ZrSb2O (Cmmm)

ZrSb2O was derived from ZrSn2O (Cmmm; itself made from ZrTi2O by substitution) by replacing Sn by Sb.

How was it computed?
The geometry is from PBEsol (VASP, 520 eV cutoff) under symmetry constraints. Single-point runs followed with LAK (VASP).

Computing times, on virtual CPUs of a shared server
Method | k-points | One run
PBEsol (VASP) | 8×8×5 | 4.4 min on 1 CPU
LAK (VASP) | 8×8×5 | 8.1 min on 2 CPUs
One run is the wall time to compute the 8-atom cell from scratch, at fixed geometry with those k-points, plus any analysis of its bands, orbitals and charges, which differs between methods.

The cell's proportions changed by 73% as it relaxed. A machine-learned potential finds that this structure, once disturbed, distorts and gains at least 408 meV per atom. The density of states is a broadened average over interpolated bands, and can be 20% or more from the value at the Fermi level itself.

What does the calculation predict?
Formation energy (eV/atom): PBEsol gives −0.736
Volume per atom (Å³): PBEsol gives 23.56
Density of states at E_F (states/eV per atom): PBEsol gives 0.68, LAK gives 0.55

It has no band gap in PBEsol, and the states at the Fermi level are mainly Zr d and Sb p. The machine-learned potential SevenNet-l3i5 has no result, as it relaxes the parent to another structure.

Where are the atoms?
The crystal is orthorhombic (Cmmm). Its primitive cell in POSCAR format:
ZrSb2O
1.0
2.9152 -2.9309 0
2.9152 2.9309 0
0 0 11.0292
O Zr Sb
2 2 4
Direct
0.5 0 0
0 0.5 0
0 0 0
0 0 0.5
0.7432 0.2568 0.274
0.7432 0.2568 0.726
0.2568 0.7432 0.726
0.2568 0.7432 0.274